Relaxed structures: LaY4

The crystal structure of LaY4 was changed from R-3m to I4/m or Cmmm. The composition was held, and the atoms and the lattice relaxed within each structure's symmetry.

LaY4 (R-3m), relaxed in PBEsol (our DFT code):
{"group": "R-3m", "cell": {"a": 3.55, "c": 43.271}, "sites": [["La", "3a", 0, 0, 0], ["Y", "6c", 0, 0, 0.1998], ["Y", "6c", 0, 0, 0.401]]}

LaY4 (R-3m), relaxed in MS-PBEl (VASP):
{"group": "R-3m", "cell": {"a": 3.648, "c": 44.436}, "sites": [["La", "3a", 0, 0, 0], ["Y", "6c", 0, 0, 0.1999], ["Y", "6c", 0, 0, 0.4009]]}

LaY4 (R-3m), relaxed in r2SCAN+D3(BJ)-ATM (our DFT code):
{"group": "R-3m", "cell": {"a": 3.62, "c": 44.024}, "sites": [["La", "3a", 0, 0, 0], ["Y", "6c", 0, 0, 0.1999], ["Y", "6c", 0, 0, 0.4011]]}

LaY4 (R-3m), relaxed in HSE06 (our DFT code):
{"group": "R-3m", "cell": {"a": 3.667, "c": 44.386}, "sites": [["La", "3a", 0, 0, 0], ["Y", "6c", 0, 0, 0.1999], ["Y", "6c", 0, 0, 0.4013]]}

LaY4 (I4/m), relaxed in PBEsol (our DFT code):
{"group": "I4/m", "cell": {"a": 7.933, "c": 5.037}, "sites": [["La", "2a", 0, 0, 0], ["Y", "8h", 0.0989, 0.6997, 0.5]]}

LaY4 (I4/m), relaxed in MS-PBEl (VASP):
{"group": "I4/m", "cell": {"a": 8.149, "c": 5.167}, "sites": [["La", "2a", 0, 0, 0], ["Y", "8h", 0.0991, 0.7001, 0.5]]}

LaY4 (I4/m), relaxed in r2SCAN+D3(BJ)-ATM (our DFT code):
{"group": "I4/m", "cell": {"a": 8.076, "c": 5.141}, "sites": [["La", "2a", 0, 0, 0], ["Y", "8h", 0.0985, 0.6998, 0.5]]}

LaY4 (I4/m), relaxed in HSE06 (our DFT code):
{"group": "I4/m", "cell": {"a": 8.165, "c": 5.184}, "sites": [["La", "2a", 0, 0, 0], ["Y", "8h", 0.0993, 0.6997, 0.5]]}

LaY4 (Cmmm), relaxed in PBEsol (our DFT code):
{"group": "Cmmm", "cell": {"a": 5.432, "b": 16.643, "c": 3.51}, "sites": [["La", "2a", 0, 0, 0], ["Y", "4i", 0, 0.2007, 0], ["Y", "4j", 0, 0.3893, 0.5]]}

LaY4 (Cmmm), relaxed in MS-PBEl (VASP):
{"group": "Cmmm", "cell": {"a": 5.577, "b": 17.092, "c": 3.611}, "sites": [["La", "2a", 0, 0, 0], ["Y", "4i", 0, 0.2011, 0], ["Y", "4j", 0, 0.3878, 0.5]]}

LaY4 (Cmmm), relaxed in r2SCAN+D3(BJ)-ATM (our DFT code):
{"group": "Cmmm", "cell": {"a": 5.542, "b": 16.941, "c": 3.569}, "sites": [["La", "2a", 0, 0, 0], ["Y", "4i", 0, 0.2017, 0], ["Y", "4j", 0, 0.3885, 0.5]]}

LaY4 (Cmmm), relaxed in HSE06 (our DFT code):
{"group": "Cmmm", "cell": {"a": 5.566, "b": 17.206, "c": 3.621}, "sites": [["La", "2a", 0, 0, 0], ["Y", "4i", 0, 0.2025, 0], ["Y", "4j", 0, 0.3868, 0.5]]}
